Crystal record: Zr2S3Se (Cm)

Zr2S3Se was modelled from Mo2S3Se (Cm; itself made from MoS2 by substitution) by replacing Mo by Zr.

How was it computed?
The geometry is from PBE+D3(BJ) (GPAW, 550 eV cutoff) under symmetry constraints. Single-point runs followed with r2SCAN+rVV10 (VASP).

Computing times, on virtual CPUs of a shared server
Method | k-points | One run
PBE+D3(BJ) (GPAW) | 12×7×12 | 5.5 min on 8 CPUs
r2SCAN+rVV10 (VASP) | 12×7×12 | not given
One run is the wall time to compute the 6-atom cell from scratch, at fixed geometry with those k-points, plus any analysis of its bands, orbitals and charges, which differs between methods.

The formation energy's elemental references include the S8 molecule.

Where are the atoms?
The crystal is monoclinic (Cm). Its primitive cell in JSON:
{"lattice_angstrom": [[0.0, 3.5604, 0.0], [-0.8902, 0.0, 6.1031], [6.1566, -1.7802, -0.1874]], "species": ["S", "S", "S", "Se", "Zr", "Zr"], "fractional": [[0.1293, 0.7172, 0.2586], [0.8707, 0.6159, 0.7414], [0.3689, 0.1307, 0.7378], [0.6367, 0.2042, 0.2735], [0.985, 0.9922, 0.9699], [0.5074, 0.5058, 0.0148]]}

What does the calculation predict?
Band gap (eV): PBE+D3(BJ) gives 0.19, r2SCAN+rVV10 gives 0.37
Formation energy (eV/atom): PBE+D3(BJ) gives −1.433
Volume per atom (Å³): PBE+D3(BJ) gives 22.20